Orthorhombic TlSbAsBr from first principles

TlSbAsBr was derived from TlInAsBr (Fmmm; itself made from TlInTe2 by substitution) by replacing In by Sb.

VASP relaxed the cell in PBEsol, with PBE PAW potentials (As, Br, Sb, Tl_d), a 450 eV cutoff, Gaussian smearing of 0.1 eV.

Computing times, on virtual CPUs of a shared server
Method | k-points | One run
PBEsol (VASP) | 7×7×7 | 3.7 min on 2 CPUs
LAK (VASP) | 7×7×7 | 3.3 min on 8 CPUs
One run is the wall time to compute the 8-atom cell from scratch, at fixed geometry with those k-points, plus any analysis of its bands, orbitals and charges, which differs between methods.

A machine-learned potential finds that this structure, once disturbed, distorts and gains at least 101 meV per atom. The density of states is a broadened average over interpolated bands, and can be 20% or more from the value at the Fermi level itself. The formation energy's elemental references include the Br2 molecule.

The crystal is orthorhombic (Fmmm). Its primitive cell in JSON:
{"lattice_angstrom": [[8.164, 0.787, 0.0], [4.1837, 4.4931, 3.3876], [3.9802, -3.7061, 3.3876]], "species": ["As", "As", "Br", "Br", "Sb", "Sb", "Tl", "Tl"], "fractional": [[0.689, 0.311, 0.689], [0.311, 0.689, 0.311], [0.2134, 0.2134, 0.7866], [0.7866, 0.7866, 0.2134], [0.749, 0.251, 0.251], [0.251, 0.749, 0.749], [0.75, 0.75, 0.75], [0.25, 0.25, 0.25]]}

Property | PBEsol
Formation energy (eV/atom) | −0.117
Volume per atom (Å³) | 28.28
Density of states at E_F (states/eV per atom) | 0.27

It has no band gap in PBEsol, and the states at the Fermi level are mainly Sb p, As p and Br p. The machine-learned potential MACE-MPA-0 has no result, as it relaxes the crystal to another structure.